Relaxed structures: Bi4AsO4Br

A uniaxial stress strained Bi4AsO4Br along [100]. Positive strain is tensile. Indices refer to the conventional cell of the ordered crystal (C2/m). The atoms and the rest of the lattice relaxed, so that the only stress is the imposed one.

Bi4AsO4Br (C2/m), -1% uniaxial strain along [100], relaxed in PBE (GPAW):
{"group": "C2/m", "cell": {"a": 12.798, "b": 3.936, "c": 8.16, "beta": 103.86}, "sites": [["As", "2c", 0, 0, 0.5], ["Bi", "4i", 0.1357, 0.5, 0.3701], ["Bi", "4i", 0.1609, 0.5, 0.8353], ["Br", "2a", 0, 0, 0], ["O", "4i", 0.2465, 0.5, 0.117], ["O", "4i", 0.2499, 0.5, 0.6224]]}

Bi4AsO4Br (C2/m), -2% uniaxial strain along [100], relaxed in PBE (GPAW):
{"group": "C2/m", "cell": {"a": 12.668, "b": 3.946, "c": 8.173, "beta": 103.79}, "sites": [["As", "2c", 0, 0, 0.5], ["Bi", "4i", 0.1355, 0.5, 0.3702], ["Bi", "4i", 0.1606, 0.5, 0.8356], ["Br", "2a", 0, 0, 0], ["O", "4i", 0.2464, 0.5, 0.1168], ["O", "4i", 0.25, 0, 0.3776]]}

Bi4AsO4Br (C2/m), -3% uniaxial strain along [100], relaxed in PBE (GPAW):
{"group": "C2/m", "cell": {"a": 12.539, "b": 3.956, "c": 8.189, "beta": 103.72}, "sites": [["As", "2c", 0, 0, 0.5], ["Bi", "4i", 0.1352, 0.5, 0.3702], ["Bi", "4i", 0.1603, 0.5, 0.8359], ["Br", "2a", 0, 0, 0], ["O", "4i", 0.2462, 0.5, 0.1166], ["O", "4i", 0.2499, 0, 0.3775]]}

Bi4AsO4Br (C2/m), -3% uniaxial strain along [100], other dimensions held, relaxed in PBE (GPAW):
{"group": "C2/m", "cell": {"a": 12.539, "b": 3.927, "c": 8.133, "beta": 103.54}, "sites": [["As", "2c", 0, 0, 0.5], ["Bi", "4i", 0.1353, 0.5, 0.368], ["Bi", "4i", 0.1593, 0.5, 0.8348], ["Br", "2a", 0, 0, 0], ["O", "4i", 0.2459, 0.5, 0.1174], ["O", "4i", 0.2497, 0.5, 0.622]]}
